Relaxed structures: Mg4Se3S

In Mg4Se3S, one S atom in 4 was replaced by Cl or Sb. All runs used one cell of 32 atoms, in which the atoms and the lattice relaxed.

Cl substituting for S in Mg4Se3S (Pm-3m), 1 in 4, spin-polarized, relaxed in PBE (VASP):
{"group": "Im-3m", "cell": {"a": 10.941}, "sites": [["Cl", "2a", 0, 0, 0], ["Mg", "8c", 0.25, 0.25, 0.25], ["Mg", "12d", 0, 0.25, 0.5], ["Mg", "12e", 0, 0, 0.2657], ["S", "6b", 0, 0, 0.5], ["Se", "24h", 0, 0.2487, 0.2487]]}

Sb substituting for S in Mg4Se3S (Pm-3m), 1 in 4, relaxed in PBE (VASP):
{"group": "Im-3m", "cell": {"a": 10.978}, "sites": [["Mg", "8c", 0.25, 0.25, 0.25], ["Mg", "12d", 0, 0.25, 0.5], ["Mg", "12e", 0, 0, 0.2647], ["S", "6b", 0, 0, 0.5], ["Sb", "2a", 0, 0, 0], ["Se", "24h", 0, 0.2522, 0.2522]]}
